Computed properties of Rb3LuF6 (C2/m)

The starting structure is a calculated one from the Alexandria database (agm002270167).

Method
We optimised the atoms and lattice with plane-wave HSE06, keeping the symmetry. We then ran r2SCAN+SOC on the result. For comparison we relaxed it with r2SCAN and the machine-learned potential PET-MAD-S 1.6.

Computing times, on virtual CPUs of a shared AMD EPYC server
Method | k-points | One run
HSE06 | 5×5×4 | 76 s on 2 CPUs
r2SCAN | 5×5×4 | 55 s on 1 CPU
r2SCAN+SOC | 5×5×4 | 1.7 min on 4 CPUs
HISS | 3×3×3 | 48 s on 1 CPU
PET-MAD-S 1.6 | n/a | under 1 s on 1 CPU
One run is the wall time to compute the 10-atom cell from scratch, at fixed geometry with those k-points, plus any analysis of its bands, orbitals and charges, which differs between methods. Semilocal runs correct the energies, forces and stresses of HISS for a coarse k-mesh, and a single run's time leaves them out.

Properties
Property | Method and value
Band gap (eV) | HSE06 gives 7.95, r2SCAN gives 5.82, r2SCAN+SOC gives 5.19
Formation energy (eV/atom) | HSE06 gives −3.419, r2SCAN gives −3.545, PET-MAD-S 1.6 gives −3.579
Volume per atom (Å³) | HSE06 gives 21.17, r2SCAN gives 20.52, PET-MAD-S 1.6 gives 20.16
Bulk modulus (GPa) | PET-MAD-S 1.6 gives 34
Harmonic-mean electron mass (m_e) | r2SCAN gives 0.528
Shear modulus (GPa) | PET-MAD-S 1.6 gives 9
Debye temperature from elasticity (K) | PET-MAD-S 1.6 gives 179

Stability
At 0 K, PBEsol in a DFT program finds no imaginary vibration at the zone centre, though PET-MAD-S 1.6 finds it unstable, with imaginary vibration in a supercell of 80 atoms (down to 39i cm⁻¹).

Structure
The crystal is monoclinic (C2/m). Its primitive cell in extended XYZ format, in Å:
10
Lattice="5.703 -3.3312 -0.0006 5.703 3.3312 -0.0006 -3.752 0 5.5727" pbc="T T T"
F 2.642 0 0.997
F 5.012 0 4.575
F 5.115 -1.501 1.962
F 2.539 1.501 3.61
F 2.539 -1.501 3.61
F 5.115 1.501 1.962
Rb 0 0 0
Rb 0.076 0 4.039
Rb 7.578 0 1.532
Lu 3.827 0 2.786

Lu has 6 F at 2.14 to 2.15 Å.